Computed properties of CaPdGaGe (R3m)

The starting structure is a calculated one from the Alexandria database (agm005192043).

r2SCAN: meta-GGA DFT (VASP), gave the structure
PBEsol: plane-wave DFT (VASP), relaxed for itself
RPA@r2SCAN: random-phase approximation (VASP), at the r2SCAN geometry
PET-MAD-S 1.6: machine-learned potential, relaxed for itself

Computing times, on virtual CPUs of a shared AMD EPYC server
Method | k-points | One run
r2SCAN (VASP) | 11×11×11 | not given
r2SCAN (GPAW) | 11×11×11 | 2.8 min on 8 CPUs
PBEsol (VASP) | 11×11×11 | not given
revTPSS (VASP) | 11×11×11 | not given
RPA@r2SCAN (VASP) | n/a | not given
PET-MAD-S 1.6 | n/a | under 1 s on 1 CPU
One run is the wall time to compute the 4-atom cell from scratch, at fixed geometry with those k-points, plus any analysis of its bands, orbitals and charges, which differs between methods. The RPA's time for a cell covers about twenty starts of its program, on the primitive cell and several k-meshes, which count as one run.

The RPA's numerical error is about 5 meV per atom in a crystal with a clear gap and 15 in one without, or at times three times that, so it doesn't resolve smaller differences. The Fermi velocity is from interpolated bands, which at times puts it 10 to 20% too low. The density of states is a broadened average over interpolated bands, and can be 20% or more from the value at the Fermi level itself.

The crystal is trigonal (R3m). Its primitive cell in POSCAR format:
CaPdGaGe
1.0
2.1292 3.6878 0
-2.1292 3.6878 0
0 -2.4585 5.3402
Ca Ga Ge Pd
1 1 1 1
Direct
0.9997 0.9997 0.999
0.4523 0.4523 0.3569
0.2084 0.2084 0.6252
0.8126 0.8126 0.4378

At 0 K, PET-MAD-S 1.6 finds no imaginary vibration in a supercell of 32 atoms.

Property | Method and value
Formation energy (eV/atom) | r2SCAN gives −0.626, PBEsol gives −0.615, RPA@r2SCAN gives −0.548, PET-MAD-S 1.6 gives −0.633
Volume per atom (Å³) | r2SCAN gives 20.97, PBEsol gives 20.47, PET-MAD-S 1.6 gives 20.74
Bulk modulus (GPa) | PET-MAD-S 1.6 gives 70
Density of states at E_F (states/eV per atom) | r2SCAN gives 0.41, PBEsol gives 0.43
Mean Fermi velocity (10⁵ m/s) | r2SCAN gives 6.4, PBEsol gives 6.0

It has no band gap in r2SCAN. VdW-DF2 in the program VASP disagrees on the volume per atom, giving 23.10 Å³.